Computed properties of Zn3Al3Si2TaO14 (P321)

This crystal was derived from Ca3Al3Si2TaO14 (P321) by replacing Ca by Zn.

Method
Structure relaxed by HSE06 in the program VASP. Also run on that structure: G0W0@HSE06 (VASP). Relaxed separately: r2SCAN (VASP).

Computing times, on virtual CPUs of a shared Intel Xeon server
Method | k-points | One run
HSE06 (VASP) | 2×2×3 | 7.6 min on 16 CPUs
r2SCAN (VASP) | 3×3×5 | 3.9 min on 4 CPUs
r2SCAN-L (VASP) | 3×3×5 | 2.6 min on 4 CPUs
SCAN (VASP) | 3×3×5 | 8.5 min on 2 CPUs
r2SCANh (VASP) | 2×2×3 | 4.1 min on 16 CPUs
G0W0@HSE06 (VASP) | 2×2×3 | 59 min on 16 CPUs
evGW0@r2SCAN (VASP) | 2×2×3 | 24 min on 16 CPUs
G0W0+BSE (VASP) | 3×3×4 | 22 min on 16 CPUs
One run is the wall time to compute the 23-atom cell from scratch, at fixed geometry with those k-points, plus any analysis of its bands, orbitals and charges, which differs between methods. Semilocal runs correct the energies, forces and stresses of HSE06 (VASP) for a coarse k-mesh, and a single run's time leaves them out. The time of a method with +BSE in its name includes its semilocal bands and screening, but not the run whose gap it borrows.

A machine-learned potential finds that this structure, once disturbed, distorts and gains at least 46 meV per atom. The G0W0@HSE06 gap is rough, as its basis and k-mesh aren't fully converged. The HSE06 k-mesh is coarse, which can put its gap about 0.05 eV off.

Structure
data_Zn3Al3Si2TaO14
_symmetry_space_group_name_H-M 'P321'
_symmetry_Int_Tables_number 150
_cell_length_a 7.736
_cell_length_b 7.736
_cell_length_c 4.742
_cell_angle_alpha 90
_cell_angle_beta 90
_cell_angle_gamma 120
loop_
_atom_site_label
_atom_site_fract_x
_atom_site_fract_y
_atom_site_fract_z
O1 0.3333 0.6667 0.2399
O2 0.1529 0.2338 0.2467
O3 0.4822 0.1309 0.2855
Al1 0 0.2654 0.5
Si1 0.6667 0.3333 0.4257
Zn1 0 0.5796 0
Ta1 0 0 0

Stability
At 0 K, PBEsol in the program VASP finds it unstable, with imaginary vibration at the zone centre (down to 108i cm⁻¹).

Properties
Band gap (eV): HSE06 gives 5.08, G0W0@HSE06 gives 6.16, r2SCAN gives 3.99
Formation energy (eV/atom): HSE06 gives −2.556, r2SCAN gives −2.684
Volume per atom (Å³): HSE06 gives 10.69, r2SCAN gives 10.63
Harmonic-mean electron mass (m_e): r2SCAN gives 0.468

In HSE06 the gap is indirect; the conduction edge is mainly Zn s and O s. The self-consistent evGW0@r2SCAN in the program VASP gives a band gap of 5.94 eV. Excitons were added by the Bethe-Salpeter equation (G0W0+BSE, in VASP), on PBEsol bands moved rigidly to the gap of G0W0@HSE06. The equation's k-mesh and limited bands can put its refractive index 5% off, or 10% near the absorption edge. Too narrow a borrowed gap puts the excitons too low by as much, and an index too high. In G0W0+BSE, the mean refractive index at 589 nm is 1.88.